Relaxed structures: WMoSe2Te2

In WMoSe2Te2, one Te atom in 16 (site 2 of 2) was replaced by As or Br. All runs used one cell of 48 atoms, in which the atoms and the lattice relaxed.

WMoSe2Te2 (P-3m1), relaxed in r2SCAN+D3(BJ):
{"group": "P-3m1", "cell": {"a": 3.407, "c": 27.256}, "sites": [["Mo", "2d", "1/3", "2/3", 0.6317], ["Se", "2d", "1/3", "2/3", 0.822], ["Se", "2d", "1/3", "2/3", 0.9414], ["Te", "2d", "1/3", "2/3", 0.3007], ["Te", "2d", "1/3", "2/3", 0.436], ["W", "2d", "1/3", "2/3", 0.1183]]}

WMoSe2Te2 (P-3m1), relaxed in rVV10:
{"group": "P-3m1", "cell": {"a": 3.468, "c": 27.46}, "sites": [["Mo", "2d", "1/3", "2/3", 0.3679], ["Se", "2d", "1/3", "2/3", 0.0577], ["Se", "2d", "1/3", "2/3", 0.1783], ["Te", "2d", "1/3", "2/3", 0.5638], ["Te", "2d", "1/3", "2/3", 0.7004], ["W", "2d", "1/3", "2/3", 0.882]]}

As substituting for Te (site 2 of 2) in WMoSe2Te2 (P-3m1), 1 in 16, relaxed in r2SCAN+D3(BJ):
{"group": "P3m1", "cell": {"a": 6.789, "c": 27.214}, "sites": [["As", "1a", 0, 0, 0.433], ["Mo", "1a", 0, 0, 0.6307], ["Mo", "1c", "2/3", "1/3", 0.3701], ["Mo", "3d", 0.0006, 0.5003, 0.6305], ["Mo", "3d", 0.1609, 0.3217, 0.37], ["Se", "1a", 0, 0, 0.8215], ["Se", "1a", 0, 0, 0.9413], ["Se", "1c", "2/3", "1/3", 0.0587], ["Se", "1c", "2/3", "1/3", 0.1786], ["Se", "3d", 0, 0.5, 0.9413], ["Se", "3d", 0.1666, 0.3333, 0.0587], ["Se", "3d", 0.1668, 0.3336, 0.1786], ["Se", "3d", 0.5, 0, 0.8215], ["Te", "1a", 0, 0, 0.2996], ["Te", "1c", "2/3", "1/3", 0.5627], ["Te", "1c", "2/3", "1/3", 0.6983], ["Te", "3d", 0.0007, 0.5003, 0.3026], ["Te", "3d", 0.0015, 0.5008, 0.4377], ["Te", "3d", 0.1663, 0.3325, 0.5624], ["Te", "3d", 0.1667, 0.3334, 0.6985], ["W", "1a", 0, 0, 0.1187], ["W", "1c", "2/3", "1/3", 0.8814], ["W", "3d", 0.1667, 0.3334, 0.8814], ["W", "3d", 0.5, 0.0001, 0.1186]]}

As substituting for Te (site 2 of 2) in WMoSe2Te2 (P-3m1), 1 in 16, relaxed in rVV10:
{"group": "P3m1", "cell": {"a": 6.91, "c": 27.438}, "sites": [["As", "1a", 0, 0, 0.4332], ["Mo", "1a", 0, 0, 0.631], ["Mo", "1c", "2/3", "1/3", 0.3697], ["Mo", "3d", 0.0006, 0.5003, 0.6308], ["Mo", "3d", 0.161, 0.322, 0.3697], ["Se", "1a", 0, 0, 0.8211], ["Se", "1a", 0, 0, 0.9422], ["Se", "1c", "2/3", "1/3", 0.0578], ["Se", "1c", "2/3", "1/3", 0.179], ["Se", "3d", 0, 0.5, 0.9422], ["Se", "3d", 0.1666, 0.3333, 0.0579], ["Se", "3d", 0.1668, 0.3336, 0.1789], ["Se", "3d", 0.5, 0, 0.8211], ["Te", "1a", 0, 0, 0.2987], ["Te", "1c", "2/3", "1/3", 0.5625], ["Te", "1c", "2/3", "1/3", 0.6992], ["Te", "3d", 0.0008, 0.5004, 0.3017], ["Te", "3d", 0.0013, 0.5007, 0.4379], ["Te", "3d", 0.1662, 0.3324, 0.5621], ["Te", "3d", 0.1667, 0.3335, 0.6994], ["W", "1a", 0, 0, 0.1184], ["W", "1c", "2/3", "1/3", 0.8817], ["W", "3d", 0.1667, 0.3333, 0.8817], ["W", "3d", 0.5001, 0.0001, 0.1184]]}

As substituting for Te (site 2 of 2) in WMoSe2Te2 (P-3m1), 1 in 16, relaxed in r2SCAN+rVV10:
{"group": "P3m1", "cell": {"a": 6.797, "c": 27.382}, "sites": [["As", "1a", 0, 0, 0.4325], ["Mo", "1a", 0, 0, 0.6309], ["Mo", "1c", "2/3", "1/3", 0.3699], ["Mo", "3d", 0.0005, 0.5002, 0.6308], ["Mo", "3d", 0.1606, 0.3213, 0.3697], ["Se", "1a", 0, 0, 0.8219], ["Se", "1a", 0, 0, 0.9411], ["Se", "1c", "2/3", "1/3", 0.0589], ["Se", "1c", "2/3", "1/3", 0.1782], ["Se", "3d", 0, 0.5, 0.9411], ["Se", "3d", 0.1666, 0.3333, 0.0589], ["Se", "3d", 0.1668, 0.3336, 0.1781], ["Se", "3d", 0.5, 0, 0.8219], ["Te", "1a", 0, 0, 0.2996], ["Te", "1c", "2/3", "1/3", 0.5633], ["Te", "1c", "2/3", "1/3", 0.6982], ["Te", "3d", 0.0007, 0.5003, 0.3028], ["Te", "3d", 0.0016, 0.5008, 0.4371], ["Te", "3d", 0.1663, 0.3327, 0.563], ["Te", "3d", 0.1667, 0.3334, 0.6984], ["W", "1a", 0, 0, 0.1185], ["W", "1c", "2/3", "1/3", 0.8815], ["W", "3d", 0.1667, 0.3333, 0.8815], ["W", "3d", 0.5, 0.0001, 0.1185]]}

Br substituting for Te (site 2 of 2) in WMoSe2Te2 (P-3m1), 1 in 16, relaxed in r2SCAN+D3(BJ):
{"group": "P3m1", "cell": {"a": 6.798, "c": 27.312}, "sites": [["Br", "1a", 0, 0, 0.4421], ["Mo", "1a", 0, 0, 0.6317], ["Mo", "1c", "2/3", "1/3", 0.3692], ["Mo", "3d", 0.1435, 0.2869, 0.3693], ["Mo", "3d", 0.5003, 0.0006, 0.6316], ["Se", "1a", 0, 0, 0.8217], ["Se", "1a", 0, 0, 0.9411], ["Se", "1c", "2/3", "1/3", 0.0581], ["Se", "1c", "2/3", "1/3", 0.1777], ["Se", "3d", 0, 0.5, 0.9411], ["Se", "3d", 0.1666, 0.3331, 0.0581], ["Se", "3d", 0.1671, 0.3342, 0.1774], ["Se", "3d", 0.5, 0, 0.8217], ["Te", "1a", 0, 0, 0.2923], ["Te", "1c", "2/3", "1/3", 0.5638], ["Te", "1c", "2/3", "1/3", 0.6993], ["Te", "3d", 0.0056, 0.5028, 0.4348], ["Te", "3d", 0.0094, 0.5047, 0.3047], ["Te", "3d", 0.1667, 0.3334, 0.5641], ["Te", "3d", 0.1667, 0.3335, 0.6992], ["W", "1a", 0, 0, 0.1179], ["W", "1c", "2/3", "1/3", 0.8814], ["W", "3d", 0.1667, 0.3333, 0.8814], ["W", "3d", 0.5002, 0.0003, 0.1177]]}

Br substituting for Te (site 2 of 2) in WMoSe2Te2 (P-3m1), 1 in 16, relaxed in rVV10:
{"group": "P3m1", "cell": {"a": 6.917, "c": 27.534}, "sites": [["Br", "1a", 0, 0, 0.4427], ["Mo", "1a", 0, 0, 0.632], ["Mo", "1c", "2/3", "1/3", 0.369], ["Mo", "3d", 0.1435, 0.2869, 0.3691], ["Mo", "3d", 0.5003, 0.0007, 0.632], ["Se", "1a", 0, 0, 0.8214], ["Se", "1a", 0, 0, 0.942], ["Se", "1c", "2/3", "1/3", 0.0571], ["Se", "1c", "2/3", "1/3", 0.178], ["Se", "3d", 0, 0.5, 0.8214], ["Se", "3d", 0, 0.5, 0.942], ["Se", "3d", 0.1666, 0.3331, 0.0572], ["Se", "3d", 0.1672, 0.3343, 0.1777], ["Te", "1a", 0, 0, 0.2913], ["Te", "1c", "2/3", "1/3", 0.5635], ["Te", "1c", "2/3", "1/3", 0.7003], ["Te", "3d", 0.0053, 0.5027, 0.4352], ["Te", "3d", 0.0088, 0.5044, 0.3039], ["Te", "3d", 0.1667, 0.3334, 0.7001], ["Te", "3d", 0.1667, 0.3335, 0.5638], ["W", "1a", 0, 0, 0.1176], ["W", "1c", "2/3", "1/3", 0.8817], ["W", "3d", 0.1667, 0.3333, 0.8817], ["W", "3d", 0.5002, 0.0004, 0.1174]]}

Br substituting for Te (site 2 of 2) in WMoSe2Te2 (P-3m1), 1 in 16, relaxed in r2SCAN+rVV10:
{"group": "P3m1", "cell": {"a": 6.806, "c": 27.458}, "sites": [["Br", "1a", 0, 0, 0.4417], ["Mo", "1a", 0, 0, 0.6318], ["Mo", "1c", "2/3", "1/3", 0.3691], ["Mo", "3d", 0.1433, 0.2866, 0.3692], ["Mo", "3d", 0.5003, 0.0005, 0.6317], ["Se", "1a", 0, 0, 0.8221], ["Se", "1a", 0, 0, 0.9409], ["Se", "1c", "2/3", "1/3", 0.0582], ["Se", "1c", "2/3", "1/3", 0.1773], ["Se", "3d", 0, 0.5, 0.9409], ["Se", "3d", 0.1665, 0.3331, 0.0583], ["Se", "3d", 0.1671, 0.3342, 0.177], ["Se", "3d", 0.5, 0, 0.8221], ["Te", "1a", 0, 0, 0.2925], ["Te", "1c", "2/3", "1/3", 0.5642], ["Te", "1c", "2/3", "1/3", 0.6991], ["Te", "3d", 0.0056, 0.5028, 0.4343], ["Te", "3d", 0.0094, 0.5047, 0.3049], ["Te", "3d", 0.1667, 0.3334, 0.5645], ["Te", "3d", 0.1667, 0.3334, 0.699], ["W", "1a", 0, 0, 0.1178], ["W", "1c", "2/3", "1/3", 0.8815], ["W", "3d", 0.1667, 0.3333, 0.8815], ["W", "3d", 0.5001, 0.0003, 0.1176]]}
